Orthorhombic Tl2CoGaF7 from first principles

The starting structure is that of Na2NiAlF7 (Imma), with Ni replaced by Co, Al replaced by Ga, and Na replaced by Tl.

Method
VASP relaxed the atoms and the lattice in PBE+U, with PBE PAW potentials (F, Co, Ga_d, Tl_d), a 520 eV cutoff, Gaussian smearing of 0.05 eV, U = 3.32 eV on Co d and 4×4×4 k-points along the computed cell's own vectors. r2SCAN was run once at that geometry, with no U, from the same starting spins. The spins are collinear and spin–orbit coupling is left out, so no moment has an orbital part. An atom's moment is the part within a sphere round it, so the atoms' moments needn't add up to the cell's. In a test, such moments on V to Ni lay typically 0.2 to 0.4 μB from measured ordered moments. In a test, a search of spin orders like the one below ended with antiparallel spins for three in four known antiferromagnets, and with parallel ones for seven in eight ferromagnets.

Computing times, on virtual CPUs of a shared server
Method | k-points | Work | Runs | Total CPU time
PBE+U (VASP) | 4×4×4 | 1 cell of 22 atoms, relaxed | 5 | 8.6 h
r2SCAN (VASP) | 4×4×4 | 1 cell of 22 atoms, fixed geometry | 1 | 4.8 h
A total includes any relaxation, mostly from another method's geometry, and further runs for band edges, spin states, other properties or references, whose cells and meshes can differ.

The PBE+U formation energy is against the pure elements, each relaxed by the same method but with no U on Co. It includes the fitted corrections of Wang et al. (2021) that the Materials Project uses: −0.462 eV for each F and −1.638 eV for each Co. In a test on known compounds, such values lay typically 0.05 eV per atom from measured enthalpies, and over 0.18 in one case of ten. It doesn't show whether the crystal is stable against other compounds.

Structure
The crystal is orthorhombic (Imma). Its 22-atom cell in fractional coordinates:
a, b, c = 7.858, 7.858, 7.858 Å; α, β, γ = 120.8°, 93.49°, 115.28°
F 0.539 0.2439 0.9347
F 0.1908 0.3957 0.4347
F 0.586 0.836 0.75
F 0.1171 0.6985 0.4186
F 0.539 0.6043 0.2951
F 0.2201 0.3015 0.9186
F 0.414 0.164 0.25
F 0.8829 0.3015 0.5814
F 0.7799 0.6985 0.0814
F 0.461 0.3957 0.7049
F 0.1908 0.7561 0.7951
F 0.461 0.7561 0.0653
F 0.8092 0.6043 0.5653
F 0.8092 0.2439 0.2049
Co 0.5 0 0
Co 0.5 0.5 0.5
Ga 0.5 0.5 0
Ga 0 0.5 0.5
Tl 0 0 0.5
Tl 0 0.5 0
Tl 0 0 0
Tl 0.5 0 0.5

Spin moments in μB, in the same order of atoms:
PBE+U: 0.02 −0.02 0.00 0.00 −0.02 0.00 0.00 0.00 0.00 −0.02 0.02 0.02 −0.02 0.02 2.80 −2.80 0.00 0.00 0.00 0.00 0.00 0.00
r2SCAN: 0.02 −0.02 0.00 0.00 −0.02 0.00 0.00 0.00 0.00 −0.02 0.02 0.02 −0.02 0.02 2.78 −2.78 0.00 0.00 0.00 0.00 0.00 0.00

Results
Net spin moment of the 22-atom cell: PBE+U gives 0.00 μB, r2SCAN gives 0.01 μB
Formation energy: PBE+U gives −2.476 eV/atom
Volume: PBE+U gives 15.98 Å³ per atom

In PBE+U the state given has antiparallel spins that cancel, and a gap at the computed k-points. Its spins started with sizes of 4 μB on Co. The crystal was first relaxed from a start with parallel spins, and one other pattern of signs was then tried at that geometry. That lay 6 meV per atom of Co below the first state, so it was relaxed in its turn and is the one given. The first had parallel spins, with a net moment of 6.00 μB for this cell. So small a difference leaves the true order open. The relaxation kept the symmetry of the atoms and their starting spins. Any distortions of under 0.02 Å were then averaged out.